Relaxed structures: Pt3Ni

In Pt3Ni, every Ni atom was replaced by Al or Mn. Each began in the structure of Pt3Ni, and the atoms and the lattice relaxed within its symmetry.

Pt3Al (Pm-3m), held on the lattice of Pt3Ni, relaxed in PBE (VASP):
{"group": "Pm-3m", "cell": {"a": 3.876}, "sites": [["Al", "1a", 0, 0, 0], ["Pt", "3c", 0, 0.5, 0.5]]}
